Relaxed structures: NiCu3

Biaxial strain was applied to NiCu3 in the (0001) plane. Positive strain is tensile. Indices refer to the conventional cell of the ordered crystal (R-3m). On the cubic axes of the simpler crystal in which Ni and Cu aren't told apart, (0001) is of the type {111}. The atoms and the rest of the lattice relaxed, so that the only stress is the imposed one.

NiCu3 (R-3m), -2% biaxial strain in the (0001) plane, relaxed in PBEsol (VASP):
{"group": "R-3m", "cell": {"a": 2.445, "c": 24.923}, "sites": [["Cu", "3b", 0, 0, 0.5], ["Cu", "6c", 0, 0, 0.2512], ["Ni", "3a", 0, 0, 0]]}

NiCu3 (R-3m), -2% biaxial strain in the (0001) plane, relaxed in LDA (SIESTA):
{"group": "R-3m", "cell": {"a": 2.41, "c": 24.583}, "sites": [["Cu", "3b", 0, 0, 0.5], ["Cu", "6c", 0, 0, 0.251], ["Ni", "3a", 0, 0, 0]]}

NiCu3 (R-3m), -1% biaxial strain in the (0001) plane, relaxed in PBEsol (VASP):
{"group": "R-3m", "cell": {"a": 2.47, "c": 24.752}, "sites": [["Cu", "3b", 0, 0, 0.5], ["Cu", "6c", 0, 0, 0.2512], ["Ni", "3a", 0, 0, 0]]}

NiCu3 (R-3m), -1% biaxial strain in the (0001) plane, relaxed in LDA (SIESTA):
{"group": "R-3m", "cell": {"a": 2.435, "c": 24.409}, "sites": [["Cu", "3b", 0, 0, 0.5], ["Cu", "6c", 0, 0, 0.251], ["Ni", "3a", 0, 0, 0]]}

NiCu3 (R-3m), +1% biaxial strain in the (0001) plane, relaxed in PBEsol (VASP):
{"group": "R-3m", "cell": {"a": 2.52, "c": 24.4}, "sites": [["Cu", "3b", 0, 0, 0.5], ["Cu", "6c", 0, 0, 0.2511], ["Ni", "3a", 0, 0, 0]]}

NiCu3 (R-3m), +1% biaxial strain in the (0001) plane, relaxed in LDA (SIESTA):
{"group": "R-3m", "cell": {"a": 2.484, "c": 24.057}, "sites": [["Cu", "3b", 0, 0, 0.5], ["Cu", "6c", 0, 0, 0.2509], ["Ni", "3a", 0, 0, 0]]}

NiCu3 (R-3m), +2% biaxial strain in the (0001) plane, relaxed in PBEsol (VASP):
{"group": "R-3m", "cell": {"a": 2.545, "c": 24.224}, "sites": [["Cu", "3b", 0, 0, 0.5], ["Cu", "6c", 0, 0, 0.2511], ["Ni", "3a", 0, 0, 0]]}

NiCu3 (R-3m), +2% biaxial strain in the (0001) plane, relaxed in LDA (SIESTA):
{"group": "R-3m", "cell": {"a": 2.508, "c": 23.88}, "sites": [["Cu", "3b", 0, 0, 0.5], ["Cu", "6c", 0, 0, 0.2509], ["Ni", "3a", 0, 0, 0]]}

NiCu3 (R-3m), +2% biaxial strain in the (0001) plane, other dimensions held, relaxed in PBEsol (VASP):
{"group": "R-3m", "cell": {"a": 2.545, "c": 24.577}, "sites": [["Cu", "3b", 0, 0, 0.5], ["Cu", "6c", 0, 0, 0.2512], ["Ni", "3a", 0, 0, 0]]}

NiCu3 (R-3m), +2% biaxial strain in the (0001) plane, other dimensions held, relaxed in LDA (SIESTA):
{"group": "R-3m", "cell": {"a": 2.508, "c": 24.233}, "sites": [["Cu", "3b", 0, 0, 0.5], ["Cu", "6c", 0, 0, 0.251], ["Ni", "3a", 0, 0, 0]]}
